ScAg2Si2 (I4/mmm)

This crystal was derived from EuNi2Si2 (I4/mmm) by replacing Eu by Sc, then replacing Ni by Ag.

Method
The geometry is from r2SCAN (500 eV cutoff) under symmetry constraints. Values from the hybrid HSE06, PBEsol and the machine-learned potential SevenNet-l3i5 follow a separate relaxation.

Computing times, on virtual CPUs of a shared AMD EPYC server
Method | k-points | One run
r2SCAN | 10×10×10 | 46 s on 1 CPU
PBEsol | 10×10×10 | 34 s on 1 CPU
r2SCAN (second run) | 10×10×10 | 32 s on 1 CPU
HSE06 | 8×8×8 | 83 s on 4 CPUs
HISS | 8×8×8 | 78 s on 4 CPUs
SevenNet-l3i5 | n/a | under 1 s on 1 CPU
One run is the wall time to compute the 5-atom cell from scratch, at fixed geometry with those k-points, plus any analysis of its bands, orbitals and charges, which differs between methods.

HSE06 tends to make a metal's bands too wide and its moments too large, so a GGA is often nearer to measurement. The density of states is a broadened average over interpolated bands, and can be 20% or more from the value at the Fermi level itself.

Structure
The crystal is tetragonal (I4/mmm). Its primitive cell in JSON:
{"lattice_angstrom": [[-4.0029, 0.0, 0.0], [0.0, 4.0029, 0.0], [-2.0015, -2.0015, -5.4325]], "species": ["Si", "Si", "Ag", "Ag", "Sc"], "fractional": [[0.3971, 0.6029, 0.2058], [0.6029, 0.3971, 0.7942], [0.25, 0.25, 0.5], [0.75, 0.75, 0.5], [0.0, 0.0, 0.0]]}

Stability
At 0 K, r2SCAN finds no imaginary vibration at the zone centre.

Properties
Formation energy (eV/atom): r2SCAN gives −0.255, HSE06 gives −0.250, PBEsol gives −0.324, SevenNet-l3i5 gives −0.231
Volume per atom (Å³): r2SCAN gives 17.41, HSE06 gives 17.49, PBEsol gives 16.99, SevenNet-l3i5 gives 17.91
Bulk modulus (GPa): HSE06 gives 107, PBEsol gives 117, SevenNet-l3i5 gives 101
Density of states at E_F (states/eV per atom): r2SCAN gives 0.25, HSE06 gives 0.20, PBEsol gives 0.27
Shear modulus (GPa): HSE06 gives 43, PBEsol gives 42, SevenNet-l3i5 gives 20
Debye temperature from elasticity (K): HSE06 gives 345, PBEsol gives 338, SevenNet-l3i5 gives 237

It has no band gap in r2SCAN, and the states at the Fermi level are mainly Sc d and Si p. It has none in HSE06 or HISS either.